Tetragonal BaNiRuGe2 from first principles

The starting structure is a calculated one from the Alexandria database (agm005015838).

The geometry is from r2SCAN (our DFT code, 500 eV cutoff) under symmetry constraints. Values from PBEsol (our DFT code) and the machine-learned potential SevenNet-l3i5 follow a separate relaxation.

Computing times, on virtual CPUs of a shared AMD EPYC server
Method | k-points | One run
r2SCAN (our DFT code) | 9×9×9 | 81 s on 1 CPU
r2SCAN (VASP) | 9×9×9 | not given
PBEsol (our DFT code) | 9×9×9 | 46 s on 1 CPU
r2SCAN+rVV10 (our DFT code) | 9×9×9 | 41 s on 1 CPU
HSE03 (our DFT code) | 9×9×9 | 81 s on 8 CPUs
HSE06 (our DFT code) | 9×9×9 | 76 s on 8 CPUs
SevenNet-l3i5 | n/a | under 1 s on 1 CPU
One run is the wall time to compute the 5-atom cell from scratch, at fixed geometry with those k-points, plus any analysis of its bands, orbitals and charges, which differs between methods.

The properties listed below are for a state with no moment on Ni. The density of states is a broadened average over interpolated bands, and can be 20% or more from the value at the Fermi level itself.

The crystal is tetragonal (I-4m2). Its primitive cell in JSON:
{"lattice_angstrom": [[-4.0533, 0.0, 0.0], [0.0, 4.0533, 0.0], [2.0266, -2.0266, -6.3352]], "species": ["Ni", "Ge", "Ge", "Ru", "Ba"], "fractional": [[0.25, 0.75, 0.5], [0.6505, 0.6505, 0.301], [0.3495, 0.3495, 0.699], [0.75, 0.25, 0.5], [0.0, 0.0, 0.0]]}

At 0 K, PBEsol finds no imaginary vibration at the zone centre.

Property | r2SCAN | PBEsol | SevenNet-l3i5
Formation energy (eV/atom) | −0.521 | −0.488 | −0.505
Volume per atom (Å³) | 20.82 | 19.93 | 20.97
Bulk modulus (GPa) | n/a | 72 | 55
Density of states at E_F (states/eV per atom) | 0.30 | 0.34 | n/a
Shear modulus (GPa) | n/a | 41 | 22
Debye temperature from elasticity (K) | n/a | 288 | 215
Highest phonon at Γ (cm⁻¹) | n/a | 290 | 281

It has no band gap in r2SCAN. It has none in HSE03 or HSE06 either.